Relaxed structures: YMnVSi2

Films of YMnVSi2 with (100) faces were cut to different thicknesses. Each has the bulk's composition, and bare surfaces. The in-plane lattice was held at the bulk's, and all atoms relaxed.

The (100) surface of YMnVSi2 (I-4m2), 3.8 Å film, spin-polarized, relaxed in PBEsol (doubtful):
10
Lattice="3.8209 0 0 0 10.6896 0 0 0 14.9102" pbc="T T F"
Si 1.91 0.976 6.011
V 0 2.649 6.139
Si 1.91 9.318 6.655
Y 1.91 5.67 6.85
Mn 0 8.11 7.35
Mn 1.91 2.765 7.56
Y 0 0.325 8.06
Si 0 3.974 8.255
V 1.91 7.994 8.771
Si 0 6.321 8.9

The (100) surface of YMnVSi2 (I-4m2), 5.7 Å film, spin-polarized, relaxed in PBEsol (doubtful):
15
Lattice="3.8209 0 0 0 10.6896 0 0 0 16.8204" pbc="T T F"
Si 1.91 1.198 6.442
V 0 2.703 6.446
Si 1.91 9.497 6.447
Y 1.91 5.3 6.571
Mn 0 8.104 6.788
Y 0 0.074 8.41
Mn 1.91 2.665 8.41
Si 0 4.065 8.41
Si 0 6.411 8.41
V 1.91 8.008 8.41
Mn 0 8.104 10.033
Y 1.91 5.3 10.249
Si 1.91 1.198 10.378
V 0 2.703 10.374
Si 1.91 9.497 10.373

The (100) surface of YMnVSi2 (I-4m2), 5.7 Å film, spin-polarized, relaxed in r2SCAN (doubtful):
15
Lattice="3.9585 0 0 0 10.7425 0 0 0 16.8204" pbc="T T F"
V 0 2.725 6.278
Si 1.979 1.235 6.352
Si 1.979 9.594 6.408
Y 1.979 5.258 6.568
Mn 0 8.158 6.609
Y 0 0.115 8.41
Mn 1.979 2.593 8.41
Si 0 4.022 8.41
Si 0 6.458 8.41
V 1.979 8.07 8.41
Mn 0 8.158 10.211
Y 1.979 5.258 10.253
Si 1.979 9.594 10.412
Si 1.979 1.235 10.469
V 0 2.725 10.542

The (100) surface of YMnVSi2 (I-4m2), 7.6 Å film, spin-polarized, relaxed in PBEsol (doubtful):
20
Lattice="3.8209 0 0 0 10.6896 0 0 0 18.7307" pbc="T T F"
Si 1.91 1.15 6.343
Si 1.91 9.423 6.359
V 0 2.644 6.667
Y 1.91 5.433 6.655
Mn 0 8.061 6.827
Mn 1.91 2.694 8.279
Y 0 10.67 8.284
V 1.91 8.006 8.389
Si 0 4.182 8.483
Si 0 6.531 8.583
Si 1.91 1.186 10.147
Si 1.91 9.526 10.248
V 0 2.662 10.341
Y 1.91 5.325 10.447
Mn 0 8.038 10.452
Mn 1.91 2.716 11.904
Y 0 0.088 12.075
V 1.91 7.989 12.064
Si 0 4.078 12.371
Si 0 6.495 12.388

The (100) surface of YMnVSi2 (I-4m2), 7.6 Å film, spin-polarized, relaxed in r2SCAN (doubtful):
20
Lattice="3.9585 0 0 0 10.7425 0 0 0 18.7307" pbc="T T F"
V 0 2.724 6.297
Si 1.979 9.615 6.34
Si 1.979 1.277 6.392
Mn 0 8.164 6.516
Y 1.979 5.226 6.568
Y 0 0.058 8.336
Si 0 6.486 8.336
V 1.979 8.042 8.302
Si 0 4.095 8.392
Mn 1.979 2.656 8.492
Mn 0 8.027 10.238
Si 1.979 9.466 10.339
Si 1.979 1.115 10.395
V 0 2.67 10.429
Y 1.979 5.429 10.395
Mn 1.979 2.792 12.215
Y 0 10.598 12.163
Si 0 6.648 12.338
Si 0 4.243 12.391
V 1.979 8.095 12.433
